TaPt6Ni2 (C2/m)

The starting structure is a calculated one from the Alexandria database (agm003504798).

How was it computed?
Structure relaxed by r2SCAN in the program VASP. Relaxed separately: the machine-learned potential MACE-MPA-0.

Computing times, on virtual CPUs of a shared Intel Xeon server
Method | k-points | One run
r2SCAN (VASP) | 10×10×4 | not given
r2SCAN (GPAW) | 10×10×4 | 10 min on 8 CPUs
MACE-MPA-0 | n/a | under 1 s on 1 CPU
One run is the wall time to compute the 9-atom cell from scratch, at fixed geometry with those k-points, plus any analysis of its bands, orbitals and charges, which differs between methods.

The properties listed below are for a state with no moment on Ni. The density of states is a broadened average over interpolated bands, and can be 20% or more from the value at the Fermi level itself.

Where are the atoms?
The crystal is monoclinic (C2/m). Its primitive cell in POSCAR format:
TaPt6Ni2
1.0
4.3238 -1.9327 -0.0009
4.3238 1.9327 -0.0009
-2.5765 0 7.8009
Ni Ta Pt
2 1 6
Direct
0.3364 0.3364 0.7794
0.6636 0.6636 0.2206
0 0 0
0.0001 0.0001 0.3231
0.9999 0.9999 0.6769
0.3332 0.3332 0.4463
0.6668 0.6668 0.5537
0.3349 0.3349 0.1083
0.6651 0.6651 0.8917

What does the calculation predict?
Method | Formation energy (eV/atom) | Volume per atom (Å³) | Density of states at E_F (states/eV per atom)
r2SCAN | −0.373 | 14.49 | 0.90
MACE-MPA-0 | −0.360 | 14.81 | n/a

It has no band gap in r2SCAN, and the states at the Fermi level are mainly Pt d and Ni d.

What is known of its stability?
At 0 K, MACE-MPA-0 finds no imaginary vibration in a supercell of 72 atoms.